Relaxed structures from a DFT study of As on Si's site in MoSi2 (P6222)

They can include metastable forms and reference structures, such as a clean host or a free molecule. Learned potentials proposed many of the starting structures, and made any amorphous part.

A periodic cell (AsMo24Si47, charge +1), relaxed in r2SCAN:
72
Lattice="0 -7.9397 -6.5772 0 -7.9397 6.5772 -9.1679 0 -6.5772" pbc="T T T"
Si -8.033 -8.6 -10.953
Mo -8.028 -9.926 -8.772
Si -5.71 -8.593 -8.77
Si -8.046 -7.286 -8.771
Mo -5.736 -5.957 -8.776
Si -8.003 -4.624 -8.771
As -9.156 -14.595 -6.58
Si -6.84 -13.182 -6.576
Mo -9.167 -11.911 -6.573
Si -6.866 -10.604 -6.581
Si -4.592 -9.241 -6.582
Mo -6.875 -7.941 -6.575
Mo -2.289 -7.942 -6.574
Si -9.159 -6.645 -6.58
Si -4.578 -6.644 -6.58
Si -6.882 -5.27 -6.581
Mo -9.165 -3.965 -6.574
Mo -4.584 -3.969 -6.573
Si -6.864 -2.669 -6.579
Si -5.712 -15.231 -4.388
Mo -8.02 -13.894 -4.396
Si -5.74 -12.558 -4.376
Si -8.006 -11.261 -4.388
Si -3.421 -11.257 -4.386
Mo -5.731 -9.925 -4.391
Mo -1.153 -9.919 -4.386
Si -8.037 -8.605 -4.403
Si -3.464 -8.596 -4.385
Si -5.715 -7.289 -4.39
Mo -8.025 -5.951 -4.397
Mo -3.438 -5.957 -4.387
Si -5.748 -4.622 -4.385
Si -1.169 -4.617 -4.376
Si -8.005 -3.317 -4.386
Si -3.426 -3.317 -4.385
Mo -5.734 -1.984 -4.388
Si -1.165 -7.308 -4.329
Si -8.014 -7.309 -2.254
Si -3.467 -15.232 -2.192
Mo -1.153 -13.898 -2.192
Si -3.424 -12.561 -2.2
Si -5.756 -11.259 -2.193
Si -1.175 -11.262 -2.19
Mo -8.019 -9.922 -2.198
Mo -3.441 -9.928 -2.194
Si -5.7 -8.597 -2.193
Si -1.128 -8.604 -2.176
Si -3.463 -7.291 -2.19
Mo -5.736 -5.959 -2.196
Mo -1.148 -5.952 -2.188
Si -7.995 -4.616 -2.2
Si -3.417 -4.623 -2.191
Si -5.753 -3.32 -2.193
Si -1.175 -3.319 -2.192
Mo -3.44 -1.987 -2.196
Si -2.34 -13.186 -0.005
Si -2.283 -10.604 0.001
Si -4.587 -9.241 0.001
Si -0.007 -9.241 -0.003
Mo -6.872 -7.943 0.004
Mo -2.29 -7.942 0.005
Si -4.572 -6.644 -0.001
Si -2.299 -5.269 0.001
Mo -4.578 -3.969 0.004
Si -2.287 -2.669 0
Si -0.009 -1.36 -0.004
Mo -1.145 -9.924 2.189
Si -3.454 -8.591 2.194
Si -1.133 -7.284 2.19
Mo -3.439 -5.954 2.191
Si -1.163 -4.623 2.194
Si -1.133 -8.6 4.375

A periodic cell (AsMo24Si47, charge -1), relaxed in r2SCAN:
72
Lattice="0 -7.9397 -6.5772 0 -7.9397 6.5772 -9.1679 0 -6.5772" pbc="T T T"
Si -8.047 -8.571 -10.973
Mo -8.004 -9.9 -8.784
Si -5.707 -8.577 -8.775
Si -8.04 -7.268 -8.785
Mo -5.727 -5.942 -8.769
Si -8.007 -4.624 -8.786
As -9.154 -14.581 -6.6
Si -6.832 -13.183 -6.584
Si -6.857 -10.592 -6.588
Si -4.584 -9.219 -6.588
Mo -6.869 -7.927 -6.58
Mo -2.314 -7.927 -6.584
Si -9.158 -6.642 -6.586
Si -4.57 -6.632 -6.583
Si -6.882 -5.257 -6.592
Mo -4.583 -3.959 -6.569
Si -6.863 -2.663 -6.592
Si -5.706 -15.218 -4.39
Mo -7.996 -13.864 -4.393
Si -5.747 -12.536 -4.383
Si -7.99 -11.263 -4.401
Si -3.412 -11.246 -4.392
Mo -5.715 -9.899 -4.402
Mo -1.154 -9.95 -4.397
Si -8.036 -8.592 -4.403
Si -3.449 -8.586 -4.392
Si -5.703 -7.285 -4.395
Mo -8.018 -5.945 -4.4
Mo -3.422 -5.939 -4.393
Si -5.747 -4.605 -4.392
Si -1.15 -4.618 -4.384
Si -8.002 -3.306 -4.392
Si -3.417 -3.309 -4.385
Mo -5.73 -1.974 -4.392
Si -1.149 -7.317 -4.334
Si -3.464 -15.218 -2.198
Mo -1.147 -13.882 -2.209
Si -3.421 -12.547 -2.202
Si -5.755 -11.245 -2.202
Si -1.17 -11.248 -2.196
Mo -8.036 -9.927 -2.212
Mo -3.441 -9.916 -2.188
Si -5.697 -8.596 -2.201
Si -1.121 -8.603 -2.186
Si -8.012 -7.303 -2.245
Si -3.458 -7.284 -2.192
Mo -5.717 -5.946 -2.207
Mo -1.168 -5.943 -2.175
Si -7.981 -4.598 -2.206
Si -3.409 -4.616 -2.194
Si -5.746 -3.308 -2.198
Si -1.176 -3.317 -2.199
Mo -3.439 -1.978 -2.198
Si -2.325 -13.166 -0.012
Mo -0.002 -11.875 -0.022
Si -2.278 -10.594 -0.004
Si -4.586 -9.236 -0.004
Si -0.001 -9.232 -0.016
Mo -6.838 -7.96 -0.019
Mo -2.277 -7.934 0.012
Si -4.567 -6.642 -0.004
Si -2.301 -5.265 0.002
Mo -4.573 -3.967 -0.006
Mo -0.001 -3.962 -0.001
Si -2.286 -2.661 -0.009
Si -0.005 -1.353 0.001
Mo -1.138 -9.911 2.182
Si -3.452 -8.58 2.19
Si -1.12 -7.284 2.19
Mo -3.447 -5.948 2.189
Si -1.166 -4.612 2.191
Si -1.118 -8.589 4.383

A periodic cell (AsMo24Si47, atomic moments summing to 0.8 μB), relaxed in r2SCAN:
72
Lattice="0 -7.9397 -6.5772 0 -7.9397 6.5772 -9.1679 0 -6.5772" pbc="T T T"
Si -8.037 -8.595 -10.96
Mo -8.016 -9.92 -8.773
Si -5.707 -8.591 -8.767
Si -8.043 -7.284 -8.775
Mo -5.728 -5.956 -8.766
Si -8.003 -4.63 -8.775
As -9.153 -14.59 -6.584
Si -6.835 -13.189 -6.578
Si -6.86 -10.604 -6.581
Si -4.586 -9.235 -6.58
Mo -6.872 -7.939 -6.575
Mo -2.302 -7.94 -6.573
Si -9.157 -6.648 -6.58
Si -4.574 -6.645 -6.578
Si -6.88 -5.269 -6.584
Mo -9.165 -3.967 -6.573
Mo -4.582 -3.968 -6.566
Si -6.863 -2.671 -6.582
Si -5.708 -15.229 -4.383
Mo -8.01 -13.887 -4.387
Si -5.744 -12.553 -4.374
Si -7.997 -11.268 -4.391
Si -3.415 -11.257 -4.385
Mo -5.722 -9.918 -4.392
Mo -1.15 -9.939 -4.386
Si -8.035 -8.606 -4.401
Si -3.456 -8.596 -4.383
Si -5.709 -7.292 -4.389
Mo -8.02 -5.953 -4.397
Mo -3.43 -5.953 -4.387
Si -5.746 -4.619 -4.385
Si -1.16 -4.622 -4.376
Si -8.002 -3.317 -4.385
Si -3.421 -3.318 -4.38
Mo -5.731 -1.985 -4.386
Si -1.157 -7.316 -4.329
Si -8.012 -7.314 -2.25
Si -3.464 -15.23 -2.192
Mo -1.151 -13.894 -2.199
Si -3.421 -12.559 -2.198
Si -5.755 -11.258 -2.193
Si -1.172 -11.26 -2.189
Mo -8.028 -9.93 -2.202
Mo -3.44 -9.927 -2.187
Si -5.697 -8.602 -2.192
Si -1.124 -8.608 -2.178
Si -3.46 -7.292 -2.188
Mo -5.726 -5.959 -2.2
Mo -1.158 -5.953 -2.178
Si -7.989 -4.615 -2.198
Si -3.413 -4.625 -2.188
Si -5.749 -3.321 -2.192
Si -1.173 -3.322 -2.193
Mo -3.439 -1.988 -2.194
Si -2.333 -13.182 -0.005
Mo 0 -11.899 -0.005
Si -2.28 -10.603 0.002
Si -4.586 -9.242 0.003
Si -0.004 -9.239 -0.007
Mo -6.854 -7.954 -0.004
Mo -2.281 -7.941 0.013
Si -4.569 -6.648 0.001
Si -2.298 -5.272 0.005
Mo -4.574 -3.974 0.004
Si -2.285 -2.67 -0.002
Si -0.006 -1.36 0.002
Mo -1.141 -9.922 2.187
Si -3.451 -8.591 2.196
Si -1.125 -7.289 2.193
Mo -3.441 -5.956 2.194
Si -1.163 -4.622 2.196
Si -1.125 -8.6 4.383

A periodic cell (AsMo54Si107, atomic moments summing to 0.8 μB), relaxed in r2SCAN:
162
Lattice="0 0 13.1544 13.7519 0 0 6.876 11.9095 0" pbc="T T T"
As 13.749 1.286 0.001
Si 2.34 2.696 0.003
Si 4.585 6.637 0
Si 18.327 9.239 0.001
Si 6.877 10.541 -0.001
Si 11.463 10.608 0
Si 3.463 0.644 2.188
Si 8.039 0.647 2.191
Mo 1.147 1.98 2.194
Mo 5.73 1.983 2.193
Mo 10.317 1.98 2.194
Si 3.424 3.324 2.2
Si 8.001 3.319 2.191
Si 12.579 3.33 2.2
Si 5.75 4.617 2.192
Si 10.33 4.619 2.191
Si 14.919 4.617 2.187
Mo 3.438 5.954 2.196
Mo 8.019 5.954 2.192
Mo 12.605 5.953 2.192
Si 5.706 7.287 2.193
Si 10.295 7.288 2.19
Si 14.878 7.289 2.191
Si 8.046 8.583 2.192
Si 12.625 8.587 2.19
Si 17.208 8.584 2.194
Mo 10.314 9.92 2.194
Mo 14.897 9.922 2.194
Mo 19.477 9.924 2.197
Si 8.011 11.246 2.198
Si 12.588 11.257 2.19
Si 17.161 11.251 2.188
Si 12.588 0.624 2.252
Si 1.129 0.649 4.383
Si 5.713 0.647 4.382
Si 10.293 0.644 4.387
Mo 3.438 1.983 4.38
Mo 8.024 1.983 4.382
Mo 12.603 1.985 4.39
Si 5.749 3.319 4.384
Si 10.332 3.32 4.385
Si 14.914 3.32 4.382
Si 3.42 4.618 4.386
Si 8.003 4.616 4.384
Si 12.586 4.62 4.387
Mo 5.731 5.953 4.385
Mo 10.314 5.953 4.382
Mo 14.897 5.951 4.383
Si 8.041 7.289 4.384
Si 12.627 7.29 4.383
Si 17.209 7.288 4.385
Si 5.709 8.581 4.385
Si 10.296 8.585 4.382
Si 14.879 8.585 4.384
Mo 8.021 9.922 4.384
Mo 12.609 9.923 4.384
Mo 17.19 9.922 4.385
Si 19.499 11.246 4.402
Si 10.335 11.259 4.382
Si 14.916 11.259 4.383
Mo 2.292 -0.001 6.567
Mo 6.877 0.001 6.57
Mo 11.461 -0.001 6.574
Si 4.585 1.301 6.573
Si 9.166 1.3 6.577
Si 13.751 1.297 6.574
Si 2.294 2.668 6.572
Si 6.877 2.666 6.576
Si 11.46 2.668 6.579
Mo 4.585 3.97 6.57
Mo 9.168 3.969 6.571
Mo 13.753 3.968 6.571
Si 6.876 5.271 6.575
Si 11.459 5.272 6.576
Si 16.043 5.272 6.575
Si 4.585 6.636 6.576
Si 9.171 6.636 6.575
Si 13.753 6.635 6.576
Mo 6.878 7.939 6.571
Mo 11.46 7.937 6.57
Mo 16.045 7.938 6.572
Si 9.17 9.239 6.572
Si 13.751 9.24 6.575
Si 18.334 9.238 6.578
Si 6.878 10.605 6.575
Si 11.463 10.608 6.574
Si 16.045 10.608 6.576
Si 8.006 11.246 8.747
Si 3.46 0.645 8.762
Si 8.04 0.647 8.767
Si 12.624 0.649 8.767
Mo 1.147 1.985 8.765
Mo 5.728 1.982 8.773
Mo 10.315 1.982 8.774
Si 3.42 3.32 8.764
Si 8.003 3.318 8.766
Si 12.59 3.32 8.768
Si 5.751 4.616 8.766
Si 10.333 4.618 8.764
Si 14.918 4.621 8.763
Mo 3.439 5.952 8.772
Mo 8.023 5.952 8.771
Mo 12.607 5.951 8.773
Si 5.712 7.288 8.766
Si 10.296 7.287 8.765
Si 14.878 7.289 8.767
Si 8.045 8.582 8.766
Si 12.626 8.586 8.766
Si 17.21 8.585 8.767
Mo 5.733 9.922 8.773
Mo 10.315 9.921 8.769
Mo 14.898 9.922 8.771
Si 12.588 11.258 8.765
Si 17.17 11.258 8.766
Si 1.165 0.626 10.898
Si 10.328 3.324 10.95
Si 14.927 3.331 10.95
Si 5.714 0.647 10.959
Si 10.29 0.644 10.959
Mo 3.436 1.982 10.96
Mo 8.023 1.983 10.961
Mo 12.605 1.98 10.968
Si 5.751 3.32 10.959
Si 3.423 4.619 10.959
Si 8.002 4.617 10.958
Si 12.587 4.617 10.962
Mo 5.733 5.955 10.964
Mo 10.315 5.953 10.96
Mo 14.901 5.956 10.962
Si 8.046 7.289 10.957
Si 12.627 7.291 10.958
Si 17.209 7.289 10.96
Si 5.708 8.584 10.958
Si 10.297 8.584 10.956
Si 14.88 8.586 10.96
Mo 8.028 9.929 10.959
Mo 12.608 9.923 10.961
Mo 17.191 9.922 10.961
Si 19.493 11.247 10.951
Si 10.346 11.254 10.96
Si 14.916 11.258 10.959
Mo 6.877 0 13.147
Mo 11.458 -0.001 13.144
Mo 4.588 3.972 13.146
Mo 9.166 3.973 13.148
Mo 13.749 3.975 13.146
Mo 6.875 7.941 13.148
Mo 11.46 7.939 13.147
Mo 16.044 7.94 13.148
Mo 9.171 11.905 13.144
Si 4.586 1.294 13.151
Si 9.164 1.294 13.153
Si 6.878 2.667 13.153
Si 11.415 2.698 13.15
Si 6.875 5.27 13.153
Si 11.459 5.281 13.153
Si 16.043 5.281 13.153
Si 9.169 6.637 13.152
Si 13.753 6.643 13.152
Si 9.175 9.239 13.151
Si 13.751 9.241 13.152
Si 16.042 10.607 13.15

A periodic cell (AsMo54Si107, charge +1), relaxed in r2SCAN:
162
Lattice="0 0 13.1544 13.7519 0 0 6.876 11.9095 0" pbc="T T T"
Mo 6.875 0 -0.001
Si 9.164 1.296 0.001
As 13.751 1.282 0
Si 2.336 2.702 0.005
Si 6.875 2.67 0
Mo 9.163 3.972 0
Mo 13.752 3.974 -0.001
Si 6.875 5.269 0
Si 11.459 5.28 0
Si 16.044 5.28 0
Si 4.583 6.64 0
Si 9.167 6.64 0.001
Si 13.751 6.643 0
Mo 6.875 7.942 -0.001
Mo 16.043 7.94 0
Si 9.174 9.239 -0.001
Si 13.751 9.24 0
Si 18.328 9.239 0.001
Si 6.875 10.544 0
Si 11.463 10.607 0.003
Mo 9.169 11.906 0.001
Si 3.462 0.647 2.192
Si 8.039 0.65 2.194
Mo 1.149 1.982 2.187
Mo 5.73 1.984 2.193
Mo 10.318 1.982 2.193
Si 3.426 3.324 2.203
Si 7.999 3.32 2.194
Si 12.578 3.33 2.202
Si 5.751 4.62 2.194
Si 10.331 4.622 2.193
Si 14.918 4.621 2.19
Mo 3.438 5.955 2.194
Mo 8.021 5.955 2.192
Mo 12.606 5.955 2.193
Si 5.707 7.287 2.194
Si 10.295 7.289 2.193
Si 14.877 7.29 2.194
Si 8.046 8.585 2.194
Si 12.625 8.589 2.193
Si 17.207 8.588 2.196
Mo 10.314 9.923 2.194
Mo 14.898 9.924 2.193
Mo 19.477 9.928 2.195
Si 8.01 11.249 2.202
Si 12.588 11.258 2.193
Si 17.159 11.253 2.192
Si 12.588 0.627 2.255
Si 5.709 0.649 4.385
Si 10.29 0.647 4.389
Si 1.127 0.652 4.385
Mo 3.434 1.984 4.382
Mo 8.021 1.985 4.383
Mo 12.603 1.987 4.39
Si 5.749 3.319 4.385
Si 10.331 3.32 4.387
Si 14.914 3.321 4.384
Si 3.417 4.621 4.388
Si 8 4.619 4.385
Si 12.585 4.623 4.389
Mo 5.729 5.954 4.384
Mo 10.311 5.954 4.384
Mo 14.896 5.953 4.383
Si 8.04 7.288 4.386
Si 12.626 7.29 4.385
Si 17.208 7.288 4.386
Si 5.707 8.585 4.386
Si 10.294 8.588 4.385
Si 14.876 8.588 4.386
Mo 8.018 9.924 4.383
Mo 12.605 9.924 4.384
Mo 17.187 9.923 4.387
Si 19.498 11.246 4.405
Si 10.334 11.258 4.385
Si 14.915 11.258 4.386
Mo 6.875 0 6.576
Si 4.584 1.301 6.575
Si 9.166 1.301 6.579
Si 13.751 1.299 6.577
Si 2.292 2.671 6.575
Si 6.875 2.669 6.578
Si 11.458 2.671 6.58
Mo 4.584 3.969 6.575
Mo 9.167 3.969 6.577
Mo 13.751 3.97 6.576
Si 6.875 5.27 6.577
Si 11.459 5.271 6.578
Si 16.044 5.271 6.577
Si 4.583 6.637 6.577
Si 9.168 6.637 6.578
Si 13.751 6.637 6.577
Mo 6.875 7.938 6.576
Mo 11.46 7.938 6.575
Mo 16.043 7.938 6.577
Si 9.169 9.237 6.575
Si 13.751 9.239 6.577
Si 18.334 9.237 6.579
Si 6.875 10.604 6.577
Si 11.46 10.608 6.577
Si 16.042 10.608 6.578
Mo 9.167 11.908 6.573
Mo 18.335 11.908 6.578
Si 8.005 11.246 8.749
Si 3.459 0.648 8.764
Si 8.04 0.649 8.769
Si 12.623 0.653 8.769
Mo 1.147 1.987 8.765
Mo 5.728 1.985 8.772
Mo 10.315 1.984 8.773
Si 3.42 3.32 8.767
Si 8.001 3.319 8.769
Si 12.588 3.321 8.77
Si 5.75 4.619 8.768
Si 10.333 4.621 8.766
Si 14.917 4.624 8.765
Mo 3.439 5.954 8.772
Mo 8.021 5.955 8.771
Mo 12.606 5.953 8.772
Si 5.711 7.288 8.768
Si 10.295 7.289 8.768
Si 14.877 7.29 8.769
Si 8.043 8.585 8.768
Si 12.625 8.589 8.768
Si 17.208 8.588 8.769
Mo 5.732 9.924 8.772
Mo 10.315 9.923 8.768
Mo 14.897 9.924 8.771
Si 12.587 11.258 8.768
Si 17.168 11.258 8.769
Si 1.161 0.627 10.899
Si 5.71 0.65 10.96
Si 10.287 0.647 10.962
Mo 3.431 1.982 10.962
Mo 8.02 1.984 10.963
Mo 12.602 1.982 10.967
Si 5.751 3.32 10.96
Si 10.325 3.324 10.951
Si 14.924 3.33 10.952
Si 3.419 4.621 10.96
Si 7.999 4.62 10.96
Si 12.584 4.621 10.963
Mo 5.729 5.955 10.963
Mo 10.312 5.955 10.962
Mo 14.897 5.955 10.963
Si 8.043 7.288 10.96
Si 12.626 7.29 10.96
Si 17.208 7.289 10.961
Si 5.704 8.585 10.96
Si 10.295 8.588 10.959
Si 14.877 8.589 10.961
Mo 8.025 9.928 10.961
Mo 12.604 9.924 10.962
Mo 17.188 9.923 10.961
Si 19.492 11.249 10.951
Si 10.343 11.254 10.962
Si 14.915 11.258 10.96
Si 11.414 2.701 13.149
Si 4.587 1.296 13.153
Mo 4.587 3.972 13.152
Mo 11.459 7.94 13.152
Si 16.039 10.607 13.152
Mo 18.334 11.906 13.152

A periodic cell (AsMo24Si47, charge +1), relaxed in HSE06:
72
Lattice="0 -7.9397 -6.5772 0 -7.9397 6.5772 -9.1679 0 -6.5772" pbc="T T T"
Si -8.033 -8.6 -10.953
Mo -8.028 -9.926 -8.772
Si -5.71 -8.593 -8.77
Si -8.046 -7.286 -8.771
Mo -5.736 -5.957 -8.776
Si -8.003 -4.624 -8.771
As -9.156 -14.595 -6.58
Si -6.84 -13.182 -6.576
Mo -9.167 -11.911 -6.573
Si -6.866 -10.604 -6.581
Si -4.592 -9.241 -6.582
Mo -6.875 -7.941 -6.575
Mo -2.289 -7.942 -6.574
Si -9.159 -6.645 -6.58
Si -4.578 -6.644 -6.58
Si -6.882 -5.27 -6.581
Mo -9.165 -3.965 -6.574
Mo -4.584 -3.969 -6.573
Si -6.864 -2.669 -6.579
Si -5.712 -15.231 -4.388
Mo -8.02 -13.894 -4.396
Si -5.74 -12.558 -4.376
Si -8.006 -11.261 -4.388
Si -3.421 -11.257 -4.386
Mo -5.731 -9.925 -4.391
Mo -1.153 -9.919 -4.386
Si -8.037 -8.605 -4.403
Si -3.464 -8.596 -4.385
Si -5.715 -7.289 -4.39
Mo -8.025 -5.951 -4.397
Mo -3.438 -5.957 -4.387
Si -5.748 -4.622 -4.385
Si -1.169 -4.617 -4.376
Si -8.005 -3.317 -4.386
Si -3.426 -3.317 -4.385
Mo -5.734 -1.984 -4.388
Si -1.165 -7.308 -4.329
Si -8.014 -7.309 -2.254
Si -3.467 -15.232 -2.192
Mo -1.153 -13.898 -2.192
Si -3.424 -12.561 -2.2
Si -5.756 -11.259 -2.193
Si -1.175 -11.262 -2.19
Mo -8.019 -9.922 -2.198
Mo -3.441 -9.928 -2.194
Si -5.7 -8.597 -2.193
Si -1.128 -8.604 -2.176
Si -3.463 -7.291 -2.19
Mo -5.736 -5.959 -2.196
Mo -1.148 -5.952 -2.188
Si -7.995 -4.616 -2.2
Si -3.417 -4.623 -2.191
Si -5.753 -3.32 -2.193
Si -1.175 -3.319 -2.192
Mo -3.44 -1.987 -2.196
Si -2.34 -13.186 -0.005
Si -2.283 -10.604 0.001
Si -4.587 -9.241 0.001
Si -0.007 -9.241 -0.003
Mo -6.872 -7.943 0.004
Mo -2.29 -7.942 0.005
Si -4.572 -6.644 -0.001
Si -2.299 -5.269 0.001
Mo -4.578 -3.969 0.004
Si -2.287 -2.669 0
Si -0.009 -1.36 -0.004
Mo -1.145 -9.924 2.189
Si -3.454 -8.591 2.194
Si -1.133 -7.284 2.19
Mo -3.439 -5.954 2.191
Si -1.163 -4.623 2.194
Si -1.133 -8.6 4.375

A periodic cell (AsMo24Si47, net moment 1 μB), relaxed in HSE06:
72
Lattice="0 -7.9397 -6.5772 0 -7.9397 6.5772 -9.1679 0 -6.5772" pbc="T T T"
Si -8.037 -8.595 -10.96
Mo -8.016 -9.92 -8.773
Si -5.707 -8.591 -8.767
Si -8.043 -7.284 -8.775
Mo -5.728 -5.956 -8.766
Si -8.003 -4.63 -8.775
As -9.153 -14.59 -6.584
Si -6.835 -13.189 -6.578
Si -6.86 -10.604 -6.581
Si -4.586 -9.235 -6.58
Mo -6.872 -7.939 -6.575
Mo -2.302 -7.94 -6.573
Si -9.157 -6.648 -6.58
Si -4.574 -6.645 -6.578
Si -6.88 -5.269 -6.584
Mo -9.165 -3.967 -6.573
Mo -4.582 -3.968 -6.566
Si -6.863 -2.671 -6.582
Si -5.708 -15.229 -4.383
Mo -8.01 -13.887 -4.387
Si -5.744 -12.553 -4.374
Si -7.997 -11.268 -4.391
Si -3.415 -11.257 -4.385
Mo -5.722 -9.918 -4.392
Mo -1.15 -9.939 -4.386
Si -8.035 -8.606 -4.401
Si -3.456 -8.596 -4.383
Si -5.709 -7.292 -4.389
Mo -8.02 -5.953 -4.397
Mo -3.43 -5.953 -4.387
Si -5.746 -4.619 -4.385
Si -1.16 -4.622 -4.376
Si -8.002 -3.317 -4.385
Si -3.421 -3.318 -4.38
Mo -5.731 -1.985 -4.386
Si -1.157 -7.316 -4.329
Si -8.012 -7.314 -2.25
Si -3.464 -15.23 -2.192
Mo -1.151 -13.894 -2.199
Si -3.421 -12.559 -2.198
Si -5.755 -11.258 -2.193
Si -1.172 -11.26 -2.189
Mo -8.028 -9.93 -2.202
Mo -3.44 -9.927 -2.187
Si -5.697 -8.602 -2.192
Si -1.124 -8.608 -2.178
Si -3.46 -7.292 -2.188
Mo -5.726 -5.959 -2.2
Mo -1.158 -5.953 -2.178
Si -7.989 -4.615 -2.198
Si -3.413 -4.625 -2.188
Si -5.749 -3.321 -2.192
Si -1.173 -3.322 -2.193
Mo -3.439 -1.988 -2.194
Si -2.333 -13.182 -0.005
Mo 0 -11.899 -0.005
Si -2.28 -10.603 0.002
Si -4.586 -9.242 0.003
Si -0.004 -9.239 -0.007
Mo -6.854 -7.954 -0.004
Mo -2.281 -7.941 0.013
Si -4.569 -6.648 0.001
Si -2.298 -5.272 0.005
Mo -4.574 -3.974 0.004
Si -2.285 -2.67 -0.002
Si -0.006 -1.36 0.002
Mo -1.141 -9.922 2.187
Si -3.451 -8.591 2.196
Si -1.125 -7.289 2.193
Mo -3.441 -5.956 2.194
Si -1.163 -4.622 2.196
Si -1.125 -8.6 4.383

A periodic cell (AsMo24Si47, charge -1), relaxed in HSE06:
72
Lattice="0 -7.9397 -6.5772 0 -7.9397 6.5772 -9.1679 0 -6.5772" pbc="T T T"
Si -8.048 -8.573 -10.973
Mo -8.002 -9.896 -8.784
Si -5.709 -8.576 -8.774
Si -8.038 -7.267 -8.783
Mo -5.723 -5.939 -8.768
Si -8.007 -4.624 -8.785
As -9.155 -14.574 -6.598
Si -6.831 -13.186 -6.587
Si -6.858 -10.591 -6.588
Si -4.582 -9.218 -6.587
Mo -6.872 -7.929 -6.579
Mo -2.315 -7.927 -6.587
Si -9.16 -6.641 -6.586
Si -4.571 -6.633 -6.583
Si -6.88 -5.26 -6.592
Si -6.863 -2.664 -6.591
Si -5.705 -15.217 -4.389
Mo -7.995 -13.854 -4.38
Si -5.747 -12.536 -4.383
Si -7.991 -11.262 -4.4
Si -3.412 -11.246 -4.394
Mo -1.153 -9.955 -4.393
Mo -5.714 -9.898 -4.397
Si -8.038 -8.595 -4.404
Si -3.448 -8.588 -4.393
Si -5.704 -7.286 -4.395
Mo -8.019 -5.947 -4.399
Mo -3.422 -5.941 -4.391
Si -5.747 -4.606 -4.393
Si -1.152 -4.618 -4.382
Si -8.002 -3.305 -4.39
Si -3.419 -3.31 -4.386
Mo -5.727 -1.973 -4.39
Si -1.148 -7.315 -4.334
Si -8.009 -7.308 -2.25
Si -3.464 -15.219 -2.199
Mo -1.15 -13.881 -2.216
Si -3.419 -12.546 -2.203
Si -5.754 -11.246 -2.202
Si -1.17 -11.249 -2.196
Mo -8.039 -9.93 -2.211
Mo -3.438 -9.918 -2.188
Si -5.695 -8.595 -2.2
Si -1.121 -8.601 -2.188
Si -3.457 -7.284 -2.194
Mo -5.717 -5.946 -2.211
Mo -1.167 -5.947 -2.172
Si -7.984 -4.599 -2.204
Si -3.41 -4.615 -2.194
Si -5.745 -3.308 -2.197
Si -1.174 -3.318 -2.199
Mo -3.437 -1.977 -2.198
Si -2.324 -13.168 -0.011
Mo -4.585 -11.899 0.006
Mo -0.004 -11.865 -0.028
Si -2.281 -10.593 -0.004
Si -4.585 -9.235 -0.004
Si -0.003 -9.23 -0.018
Mo -6.836 -7.967 -0.025
Mo -2.277 -7.932 0.01
Si -4.57 -6.64 -0.006
Si -2.3 -5.266 0
Mo -4.576 -3.97 -0.006
Mo -0.001 -3.961 -0.001
Si -2.289 -2.662 -0.01
Si -0.004 -1.354 0.002
Mo -1.143 -9.913 2.184
Si -3.451 -8.581 2.189
Si -1.119 -7.285 2.189
Mo -3.443 -5.949 2.192
Si -1.164 -4.613 2.19
Si -1.117 -8.59 4.386

A periodic cell (AsMo24Si47, charge +1), relaxed in DD-RSH-CAM:
72
Lattice="0 -7.9397 -6.5772 0 -7.9397 6.5772 -9.1679 0 -6.5772" pbc="T T T"
Si -8.033 -8.6 -10.953
Mo -8.028 -9.926 -8.772
Si -5.71 -8.593 -8.77
Si -8.046 -7.286 -8.771
Mo -5.736 -5.957 -8.776
Si -8.003 -4.624 -8.771
As -9.156 -14.595 -6.58
Si -6.84 -13.182 -6.576
Mo -9.167 -11.911 -6.573
Si -6.866 -10.604 -6.581
Si -4.592 -9.241 -6.582
Mo -6.875 -7.941 -6.575
Mo -2.289 -7.942 -6.574
Si -9.159 -6.645 -6.58
Si -4.578 -6.644 -6.58
Si -6.882 -5.27 -6.581
Mo -9.165 -3.965 -6.574
Mo -4.584 -3.969 -6.573
Si -6.864 -2.669 -6.579
Si -5.712 -15.231 -4.388
Mo -8.02 -13.894 -4.396
Si -5.74 -12.558 -4.376
Si -8.006 -11.261 -4.388
Si -3.421 -11.257 -4.386
Mo -5.731 -9.925 -4.391
Mo -1.153 -9.919 -4.386
Si -8.037 -8.605 -4.403
Si -3.464 -8.596 -4.385
Si -5.715 -7.289 -4.39
Mo -8.025 -5.951 -4.397
Mo -3.438 -5.957 -4.387
Si -5.748 -4.622 -4.385
Si -1.169 -4.617 -4.376
Si -8.005 -3.317 -4.386
Si -3.426 -3.317 -4.385
Mo -5.734 -1.984 -4.388
Si -1.165 -7.308 -4.329
Si -8.014 -7.309 -2.254
Si -3.467 -15.232 -2.192
Mo -1.153 -13.898 -2.192
Si -3.424 -12.561 -2.2
Si -5.756 -11.259 -2.193
Si -1.175 -11.262 -2.19
Mo -8.019 -9.922 -2.198
Mo -3.441 -9.928 -2.194
Si -5.7 -8.597 -2.193
Si -1.128 -8.604 -2.176
Si -3.463 -7.291 -2.19
Mo -5.736 -5.959 -2.196
Mo -1.148 -5.952 -2.188
Si -7.995 -4.616 -2.2
Si -3.417 -4.623 -2.191
Si -5.753 -3.32 -2.193
Si -1.175 -3.319 -2.192
Mo -3.44 -1.987 -2.196
Si -2.34 -13.186 -0.005
Si -2.283 -10.604 0.001
Si -4.587 -9.241 0.001
Si -0.007 -9.241 -0.003
Mo -6.872 -7.943 0.004
Mo -2.29 -7.942 0.005
Si -4.572 -6.644 -0.001
Si -2.299 -5.269 0.001
Mo -4.578 -3.969 0.004
Si -2.287 -2.669 0
Si -0.009 -1.36 -0.004
Mo -1.145 -9.924 2.189
Si -3.454 -8.591 2.194
Si -1.133 -7.284 2.19
Mo -3.439 -5.954 2.191
Si -1.163 -4.623 2.194
Si -1.133 -8.6 4.375
